Relaxed structures: InAl7P2As6

One point defect at a time was put into InAl7P2As6: As-on-P antisite (next to 4 Al); P interstitial; As interstitial. The perfect cell has 32 atoms. Its lattice was held, and the atoms relaxed.

InAl7P2As6 (Pm), relaxed in r2SCAN:
{"group": "Pm", "cell": {"a": 6.956, "b": 4.018, "c": 13.31, "beta": 99.98}, "sites": [["Al", "1a", 0.2564, 0, 0.7458], ["Al", "1a", 0.5019, 0, 0.5057], ["Al", "1a", 0.7484, 0, 0.2526], ["Al", "1b", 0.255, 0.5, 0.2538], ["Al", "1b", 0.5052, 0.5, 0.9976], ["Al", "1b", 0.7396, 0.5, 0.7471], ["Al", "1b", 0, 0.5, 0.5011], ["As", "1a", 0.0653, 0, 0.1963], ["As", "1a", 0.3265, 0, 0.9325], ["As", "1a", 0.8111, 0, 0.4399], ["As", "1b", 0.0608, 0.5, 0.6886], ["As", "1b", 0.316, 0.5, 0.4417], ["As", "1b", 0.5639, 0.5, 0.1863], ["In", "1a", 0.9936, 0, 0.9962], ["P", "1a", 0.5631, 0, 0.687], ["P", "1b", 0.7931, 0.5, 0.9277]]}

A neutral As-on-P antisite (next to 4 Al) in InAl7P2As6 (Pm), 32-atom cell, relaxed in r2SCAN:
32
Lattice="-6.9555 4.0177 -0.003 6.9555 4.0177 0.003 2.3128 4.0177 -13.1079" pbc="T T T"
As -1.152 6.027 -10.668
As 5.804 6.026 -10.665
As 2.313 4.018 -10.537
As 2.314 8.035 -10.53
Al -0.021 4.018 -9.8
Al -3.457 6.025 -9.79
Al 3.498 6.029 -9.787
Al -0.019 8.035 -9.804
As -0.009 8.035 -7.355
As -0.019 4.018 -7.345
As -3.471 6.018 -7.333
As 3.485 6.035 -7.33
Al 1.152 2.011 -6.541
Al -2.318 4.018 -6.483
Al 4.634 4.018 -6.539
Al 1.152 6.025 -6.541
As 1.143 2.007 -4.082
P -2.317 4.018 -4.105
As 4.643 4.018 -4.104
As 1.143 6.029 -4.082
Al -1.206 2.047 -3.295
Al -4.585 4.018 -3.327
Al 2.328 4.018 -3.311
Al -1.206 5.988 -3.295
P -1.268 2.017 -0.934
As -4.529 4.018 -0.883
As 2.421 4.018 -0.87
P -1.268 6.019 -0.934
Al -3.436 2.009 -0.032
In -0.034 4.018 -0.028
In 6.919 4.018 -0.048
Al -3.436 6.026 -0.032

A neutral As-on-P antisite (next to 4 Al) in InAl7P2As6 (Pm), 32-atom cell, relaxed in PBEsol:
32
Lattice="-6.945 4.0139 -0.0016 6.945 4.0139 0.0016 2.312 4.0139 -13.0897" pbc="T T T"
As -1.147 6.021 -10.654
As 5.798 6.021 -10.652
As 2.312 4.014 -10.528
As 2.312 8.028 -10.52
Al -0.02 4.014 -9.787
Al -3.449 6.019 -9.778
Al 3.496 6.023 -9.776
Al -0.018 8.028 -9.791
As -0.018 4.014 -7.334
As -3.464 6.012 -7.322
As 3.481 6.03 -7.321
As -0.007 8.028 -7.345
Al 1.152 2.009 -6.532
Al -2.314 4.014 -6.47
Al 4.628 4.014 -6.531
Al 1.152 6.019 -6.532
As 1.14 2.004 -4.075
P -2.312 4.014 -4.095
As 4.639 4.014 -4.096
As 1.14 6.024 -4.075
Al -1.204 2.047 -3.288
Al -4.576 4.014 -3.323
Al 2.325 4.014 -3.309
Al -1.204 5.981 -3.288
P -1.262 2.015 -0.929
As -4.524 4.014 -0.881
As 2.415 4.014 -0.869
P -1.262 6.013 -0.929
In 6.907 4.014 -0.052
Al -3.43 2.007 -0.031
In -0.035 4.014 -0.029
Al -3.43 6.021 -0.031

A neutral P interstitial in InAl7P2As6 (Pm), 32-atom cell, relaxed in r2SCAN:
33
Lattice="-6.9555 4.0177 -0.003 6.9555 4.0177 0.003 2.3128 4.0177 -13.1079" pbc="T T T"
P -0.004 6.264 -11.003
As 4.94 9.193 -10.994
As 5.806 6.064 -10.717
As 2.393 4.077 -10.579
As 2.265 8.131 -10.507
Al 0.021 4.094 -9.852
Al 3.503 6.129 -9.8
Al -0.012 8.166 -9.733
Al -3.635 6.103 -9.577
As 0.002 4.094 -7.4
As 3.521 6.086 -7.345
As -0.011 8.08 -7.322
As -3.459 6.091 -7.199
Al 1.144 2.07 -6.551
Al 1.192 6.074 -6.561
Al -2.282 4.057 -6.496
Al 4.657 4.095 -6.467
As 1.22 1.997 -4.132
P -2.232 4.027 -4.133
P 4.718 4.035 -4.121
As 1.212 6.03 -4.116
Al -4.5 4.008 -3.362
Al 2.44 4.002 -3.409
Al 5.834 6.034 -3.383
Al -1.15 6.036 -3.338
P -1.1 2.003 -1.063
As 2.526 4.006 -0.995
P -1.18 6.017 -0.972
As -4.407 3.979 -0.911
Al -3.247 1.977 -0.121
In 0.074 4.02 -0.064
Al -3.361 6.022 -0.105
In 0.08 8.019 -0.113

A neutral P interstitial in InAl7P2As6 (Pm), 32-atom cell, relaxed in PBEsol:
33
Lattice="-6.945 4.0139 -0.0016 6.945 4.0139 0.0016 2.312 4.0139 -13.0897" pbc="T T T"
P 0.06 6.201 -10.998
As 4.948 9.104 -10.995
As 5.782 6.059 -10.705
As 2.414 4.087 -10.572
As 2.232 8.169 -10.496
Al 0.051 4.054 -9.818
Al 3.478 6.167 -9.8
Al -0.066 8.119 -9.734
Al -3.574 6.117 -9.565
As 0.009 4.086 -7.376
As 3.515 6.086 -7.343
As -0.015 8.064 -7.319
As -3.446 6.088 -7.178
Al 1.144 2.058 -6.553
Al -2.276 4.052 -6.48
Al 4.649 4.101 -6.452
Al 1.194 6.07 -6.549
As 1.219 1.986 -4.131
P -2.225 4.027 -4.12
P 4.71 4.039 -4.107
As 1.207 6.026 -4.106
Al -4.488 4.001 -3.353
Al 2.431 3.996 -3.413
Al 5.827 6.034 -3.378
Al -1.153 6.038 -3.331
P -1.094 2.014 -1.055
As 2.504 4.015 -0.994
P -1.184 6.024 -0.968
As -4.403 3.98 -0.902
Al -3.242 1.976 -0.119
In 0.06 4.031 -0.056
Al -3.365 6.031 -0.104
In 0.076 8.021 -0.116

A neutral As interstitial in InAl7P2As6 (Pm), 32-atom cell, relaxed in r2SCAN:
33
Lattice="-6.9555 4.0177 -0.003 6.9555 4.0177 0.003 2.3128 4.0177 -13.1079" pbc="T T T"
As 3.382 8.035 -11.372
As -1.103 6.031 -10.679
As 5.852 6.022 -10.676
As 2.328 4.018 -10.533
Al 0.005 4.018 -9.774
Al 3.555 5.994 -9.735
Al -3.401 6.059 -9.738
Al -0.208 8.035 -9.684
As 2.11 8.035 -9.362
As -0.029 4.018 -7.335
As 3.507 5.98 -7.254
As -3.448 6.073 -7.257
As -0.123 8.035 -7.229
Al -2.336 4.018 -6.479
Al 1.136 6.036 -6.548
Al 8.092 6.017 -6.545
Al 4.602 4.018 -6.358
As 1.117 2.005 -4.097
P -2.336 4.018 -4.106
P 4.624 4.018 -4.062
As 1.117 6.03 -4.097
Al 2.36 4.018 -3.417
Al -1.257 6.037 -3.352
Al 5.699 6.016 -3.349
Al 2.345 8.035 -3.349
P -1.368 1.924 -1.009
As 2.395 4.018 -1.025
P -1.368 6.111 -1.009
As -4.56 4.018 -0.903
In -0.192 4.018 -0.452
Al 3.442 2.029 -0.059
Al 3.442 6.007 -0.059
In 6.911 4.018 -0.037

A neutral As interstitial in InAl7P2As6 (Pm), 32-atom cell, relaxed in PBEsol:
33
Lattice="-6.945 4.0139 -0.0016 6.945 4.0139 0.0016 2.312 4.0139 -13.0897" pbc="T T T"
As 3.442 8.028 -11.328
As -1.086 6.028 -10.682
As 5.859 6.014 -10.68
As 2.319 4.014 -10.54
Al 0.002 4.014 -9.766
Al 3.57 5.96 -9.73
Al -3.375 6.082 -9.732
Al -0.145 8.028 -9.709
As 2.17 8.028 -9.249
As -0.029 4.014 -7.33
As 3.509 5.964 -7.247
As -3.436 6.077 -7.249
As -0.124 8.028 -7.244
Al 1.137 6.035 -6.558
Al 1.137 10.02 -6.558
Al -2.335 4.014 -6.48
Al 4.606 4.014 -6.321
As 1.113 2.002 -4.104
P -2.335 4.014 -4.107
As 1.113 6.026 -4.104
P 4.621 4.014 -4.023
Al 2.345 4.014 -3.418
Al 2.34 8.028 -3.355
Al -1.252 6.019 -3.344
Al 5.693 6.022 -3.342
P -1.383 1.919 -1.002
As 2.322 4.014 -1.017
P -1.383 6.108 -1.002
As -4.56 4.014 -0.909
In -0.253 4.014 -0.369
Al 3.409 2.043 -0.069
In 6.892 4.014 -0.056
Al 3.409 5.985 -0.069
